Relaxed structures: NaBi3O4Br2

In NaBi3O4Br2, one O atom in 12 was replaced by P or S. All runs used one cell of 30 atoms, in which the atoms and the lattice relaxed.

NaBi3O4Br2 (Amm2), relaxed in r2SCAN (our DFT code):
{"group": "Amm2", "cell": {"a": 5.562, "b": 5.571, "c": 12.693}, "sites": [["Bi", "2a", 0, 0, 0.6815], ["Bi", "2b", 0.5, 0, 0.1807], ["Bi", "2b", 0.5, 0, 0.5054], ["Br", "2a", 0, 0, 0.3409], ["Br", "2b", 0.5, 0, 0.8502], ["Na", "2a", 0, 0, 0.9987], ["O", "8f", 0.2579, 0.2414, 0.5961]]}

NaBi3O4Br2 (Amm2), relaxed in HISS+SOC (our DFT code):
{"group": "Amm2", "cell": {"a": 5.504, "b": 5.515, "c": 12.697}, "sites": [["Bi", "2a", 0, 0, 0.681], ["Bi", "2b", 0.5, 0, 0.1805], ["Bi", "2b", 0.5, 0, 0.506], ["Br", "2a", 0, 0, 0.3404], ["Br", "2b", 0.5, 0, 0.8497], ["Na", "2a", 0, 0, 0.9971], ["O", "8f", 0.2597, 0.2397, 0.5968]]}

NaBi3O4Br2 (started in Amm2), relaxed in LDA (CP2K):
{"group": "C2", "cell": {"a": 5.538, "b": 12.281, "c": 5.527, "beta": 90.02}, "sites": [["Bi", "2a", 0, 0.3145, 0], ["Bi", "2b", 0, 0.4982, 0.5], ["Bi", "2b", 0, 0.8157, 0.5], ["Br", "2a", 0, 0.6597, 0], ["Br", "2b", 0, 0.1503, 0.5], ["Na", "2a", 0, 0.0007, 0], ["O", "4c", 0.2431, 0.4047, 0.7439], ["O", "4c", 0.2431, 0.4047, 0.256]]}

P substituting for O in NaBi3O4Br2 (Amm2), 1 in 12, relaxed in r2SCAN (our DFT code):
30
Lattice="-5.5042 -5.8848 0.1401 5.4462 -3.0371 6.5905 -5.4174 2.6935 6.4109" pbc="T T T"
Bi -2.868 -3.106 0.173
O -1.719 -1.682 1.353
O -4.127 -4.34 1.506
Bi -0.082 -2.991 2.385
Bi -2.704 -5.905 2.453
Bi -5.648 -3.575 2.879
Br -0.086 -0.382 4.449
Br 2.838 -2.972 4.596
Br -8.355 -3.186 4.714
Br -5.569 -0.204 4.698
Br -2.795 -3.179 4.757
Na 0.12 -2.586 6.14
Na -5.541 2.441 6.485
Na -5.326 -3.163 6.617
Bi -2.747 -0.19 6.588
Bi -2.638 -6.104 6.675
O 0.962 -4.35 7.473
O -6.888 -1.709 7.702
O 1.416 -1.489 7.732
O -6.808 -4.623 7.765
O -4.024 -1.595 7.76
O -1.36 -1.429 7.772
O -4.061 1.15 7.777
O -3.797 -4.652 7.878
P -0.635 -4.649 7.854
O -1.504 -7.704 8.121
Bi -5.39 -5.903 8.928
Bi 2.485 -3.083 8.863
Bi -2.574 -2.918 8.904
Br -5.418 -3.136 10.705

P substituting for O in NaBi3O4Br2 (Amm2), 1 in 12, relaxed in PBEsol (our DFT code) (doubtful: it relaxed to a cell whose proportions differ from the given one's by over 8%):
30
Lattice="-5.4857 -5.8653 0.1431 5.4259 -3.0312 6.4773 -5.3936 2.6734 6.2909" pbc="T T T"
Bi -2.871 -3.095 0.154
O -1.711 -1.663 1.323
O -4.128 -4.33 1.486
Bi -2.704 -5.886 2.447
Bi -0.092 -2.977 2.367
Bi -5.625 -3.55 2.887
Br -0.085 -0.38 4.338
Br 2.823 -2.949 4.477
Br -8.297 -3.194 4.598
Br -2.762 -3.185 4.648
Br -5.532 -0.214 4.565
Na 0.101 -2.593 6.017
Bi -2.731 -0.2 6.447
Na -5.519 2.439 6.367
Bi -2.616 -6.107 6.54
Na -5.298 -3.176 6.504
O 0.95 -4.358 7.349
O -6.774 -4.619 7.625
O -6.861 -1.72 7.558
O -4.012 -1.607 7.615
O 1.405 -1.509 7.588
O -1.343 -1.447 7.628
O -4.047 1.143 7.629
P -0.65 -4.635 7.738
O -3.757 -4.651 7.759
O -1.505 -7.662 7.995
Bi 2.466 -3.076 8.747
Bi -5.372 -5.898 8.802
Bi -2.574 -2.908 8.788
Br -5.387 -3.134 10.529

P substituting for O in NaBi3O4Br2 (Amm2), 1 in 12, relaxed in HSE06 (our DFT code):
30
Lattice="-5.4949 -5.8867 0.1757 5.4479 -3.0857 6.6989 -5.4147 2.6633 6.4789" pbc="T T T"
Bi -2.864 -3.139 0.217
O -1.8 -1.671 1.369
O -4.103 -4.297 1.607
Bi -0.073 -2.988 2.389
Bi -2.678 -5.921 2.494
Bi -5.631 -3.629 2.974
Br -0.137 -0.448 4.483
Br 2.899 -2.967 4.635
Br -8.35 -3.262 4.745
Br -2.784 -3.302 4.932
Br -5.584 -0.303 4.857
Na 0.123 -2.648 6.205
Na -5.57 2.373 6.546
Na -5.301 -3.192 6.736
Bi -2.728 -0.234 6.697
Bi -2.605 -6.097 6.787
O 0.857 -4.406 7.564
O -6.891 -1.747 7.802
O 1.445 -1.528 7.788
O -6.775 -4.676 7.894
O -4.003 -1.615 7.889
O -1.348 -1.472 7.885
O -4.037 1.127 7.859
O -3.728 -4.701 8.032
P -0.646 -4.71 8.093
O -1.482 -7.747 8.312
Bi 2.467 -3.087 8.944
Bi -5.355 -5.943 9.037
Bi -2.565 -2.918 9.041
Br -5.398 -3.176 10.82

P substituting for O in NaBi3O4Br2 (Amm2), 1 in 12, relaxed in LDA (CP2K):
30
Lattice="-5.4791 -5.8617 0.1151 5.4167 -2.9985 6.3563 -5.3718 2.6853 6.1817" pbc="T T T"
Bi -2.872 -3.081 0.108
Na -0.142 -0.199 0.099
O -1.716 -1.644 1.28
O -4.131 -4.313 1.443
Bi -0.091 -2.971 2.318
Bi -2.71 -5.883 2.379
Bi -5.61 -3.538 2.874
Br -0.066 -0.383 4.252
Br 2.825 -2.954 4.432
Br -8.281 -3.161 4.513
Br -5.501 -0.208 4.466
Br -2.723 -3.157 4.573
Na 0.113 -2.561 5.895
Bi -2.602 -6.054 6.35
Bi -2.707 -0.181 6.294
Na -5.275 -3.148 6.406
O 0.869 -4.313 7.157
O -6.835 -1.704 7.387
O 1.41 -1.479 7.421
O -6.744 -4.6 7.451
O -3.994 -1.584 7.458
O -1.316 -1.443 7.468
O -4.032 1.175 7.468
O -3.746 -4.616 7.596
P -0.668 -4.625 7.605
O -1.491 -7.604 7.847
Bi -5.352 -5.886 8.634
Bi 2.473 -3.028 8.594
Bi -2.552 -2.895 8.631
Br -5.383 -3.13 10.354

S substituting for O in NaBi3O4Br2 (Amm2), 1 in 12, relaxed in r2SCAN (our DFT code):
30
Lattice="-5.6807 -5.6901 -0.0852 5.6829 -2.7507 6.4469 -5.5703 2.8313 6.383" pbc="T T T"
Bi -2.771 -2.834 0.072
O -4.2 -4.268 1.131
O -1.382 -1.481 1.203
Bi -2.821 -5.678 2.26
Bi -5.545 -2.995 2.295
Bi -0.038 -2.82 2.303
Bi -2.808 -0.046 2.346
Br -5.632 -0.014 4.346
Br -2.936 -2.872 4.392
Br -8.429 -2.841 4.396
Br -0.021 -0.048 4.367
Br 2.781 -2.838 4.512
Na 0.342 -2.385 6.074
Na -11.218 -2.87 6.325
Na -5.598 -2.801 6.349
Bi -2.904 -5.759 6.43
Bi -2.76 0.086 6.514
S -1.187 -4.047 7.272
O -7.068 -4.217 7.546
O -1.503 -7.026 7.625
O -4.176 -4.34 7.623
O -7.063 -1.346 7.626
O -4.188 -1.348 7.568
O -1.491 -1.172 7.743
O -4.09 1.355 7.699
O 1.655 -4.324 7.767
O 1.464 -1.361 7.772
Bi -2.925 -2.723 8.714
Bi 0.03 0.063 8.79
Br -5.641 -2.901 10.615

S substituting for O in NaBi3O4Br2 (Amm2), 1 in 12, relaxed in PBEsol (our DFT code) (doubtful: it relaxed to a cell whose proportions differ from the given one's by over 8%):
30
Lattice="-5.6632 -5.6689 -0.0805 5.6507 -2.7294 6.3287 -5.5504 2.8143 6.2784" pbc="T T T"
Na -5.638 -5.672 -0.056
Bi -2.772 -2.823 0.054
O -4.191 -4.248 1.114
O -1.386 -1.469 1.183
Bi -2.822 -5.651 2.257
Bi -5.54 -2.973 2.291
Bi -0.042 -2.811 2.294
Bi -2.798 -0.053 2.343
Br -5.623 -0.04 4.237
Br -2.913 -2.864 4.304
Br -8.399 -2.834 4.301
Br -0.022 -0.04 4.262
Br 2.781 -2.818 4.403
Na 0.35 -2.388 5.969
Na -5.585 -2.794 6.239
Bi -2.911 -5.733 6.298
Bi -2.754 0.08 6.388
S -1.201 -4.024 7.129
O -7.047 -4.206 7.422
O -4.179 -1.344 7.44
O -1.505 -6.989 7.502
O -4.175 -4.314 7.496
O -7.035 -1.353 7.501
O 1.609 -4.272 7.607
O 1.449 -1.35 7.646
O -1.475 -1.188 7.604
O -4.088 1.356 7.568
Bi -2.913 -2.719 8.602
Bi 0.022 0.066 8.673
Br -5.629 -2.87 10.432

S substituting for O in NaBi3O4Br2 (Amm2), 1 in 12, relaxed in HSE06 (our DFT code):
30
Lattice="-5.6752 -5.6833 -0.1093 5.6817 -2.7254 6.515 -5.5422 2.8315 6.438" pbc="T T T"
Na -5.632 -5.683 -0.065
Bi -2.756 -2.822 0.09
O -4.187 -4.251 1.138
O -1.377 -1.481 1.216
Bi -2.814 -5.664 2.26
Bi -5.531 -2.983 2.284
Bi -0.035 -2.81 2.313
Bi -2.803 -0.042 2.354
Br -5.615 -0.008 4.34
Br -2.963 -2.875 4.4
Br -8.406 -2.835 4.403
Br -0.025 -0.058 4.375
Br 2.768 -2.825 4.543
Na 0.361 -2.358 6.129
Na -5.564 -2.782 6.406
Bi -2.889 -5.735 6.492
Bi -2.73 0.105 6.6
S -1.175 -4.025 7.312
O -7.044 -4.201 7.602
O -4.157 -1.33 7.642
O -1.505 -6.985 7.687
O -4.142 -4.332 7.689
O -7.038 -1.327 7.696
O 1.674 -4.301 7.85
O 1.475 -1.341 7.849
O -1.479 -1.146 7.827
O -4.054 1.356 7.78
Bi -2.902 -2.708 8.772
Bi 0.05 0.073 8.867
Br -5.619 -2.894 10.66

S substituting for O in NaBi3O4Br2 (Amm2), 1 in 12, relaxed in HISS+SOC (our DFT code):
30
Lattice="-5.6329 -5.642 -0.0737 5.6162 -2.7217 6.4512 -5.5151 2.7861 6.3898" pbc="T T T"
Bi -2.744 -2.809 0.091
O -4.165 -4.22 1.158
O -1.365 -1.484 1.21
Bi -2.792 -5.629 2.272
Bi -5.482 -2.959 2.303
Bi -0.04 -2.784 2.303
Bi -2.785 -0.031 2.347
Br -5.589 -0.055 4.324
Br -2.909 -2.851 4.409
Br -8.377 -2.839 4.398
Br -0.03 -0.04 4.367
Br 2.758 -2.813 4.508
Na 0.321 -2.377 6.036
Na -11.116 -2.859 6.329
Na -5.549 -2.795 6.346
Bi -2.892 -5.718 6.444
Bi -2.733 0.072 6.532
S -1.195 -4.024 7.28
O -1.538 -6.959 7.646
O -7.02 -4.193 7.571
O -4.146 -1.352 7.593
O -4.137 -4.338 7.653
O -7.017 -1.34 7.657
O -4.037 1.308 7.718
O 1.649 -4.298 7.797
O 1.433 -1.36 7.773
O -1.495 -1.152 7.766
Bi -2.907 -2.709 8.726
Bi 0.033 0.044 8.792
Br -5.597 -2.879 10.639

S substituting for O in NaBi3O4Br2 (Amm2), 1 in 12, relaxed in LDA (CP2K):
30
Lattice="-5.6493 -5.6567 -0.0614 5.6217 -2.7281 6.2018 -5.5429 2.7946 6.1633" pbc="T T T"
Na -5.625 -5.665 -0.033
Bi -2.779 -2.822 0.027
O -4.192 -4.242 1.094
O -1.384 -1.464 1.152
Bi -2.824 -5.641 2.238
Bi -5.538 -2.966 2.286
Bi -0.047 -2.805 2.266
Bi -2.794 -0.056 2.313
Br -0.076 -5.666 4.131
Br -8.376 -2.83 4.249
Br -5.614 -0.057 4.178
Br -0.021 -0.035 4.202
Br -2.893 -2.843 4.266
Br 2.779 -2.808 4.328
Na 0.342 -2.415 5.857
Na -5.589 -2.813 6.137
Bi -2.918 -5.722 6.159
Bi -2.76 0.058 6.235
S -1.213 -4.021 6.998
O -7.038 -4.209 7.289
O -4.185 -1.361 7.29
O -1.51 -6.988 7.364
O -4.188 -4.308 7.361
O 1.572 -4.254 7.442
O -7.026 -1.37 7.361
O -1.471 -1.21 7.443
O -4.095 1.345 7.414
O 1.429 -1.356 7.484
Bi -2.917 -2.727 8.467
Bi 0.009 0.05 8.523
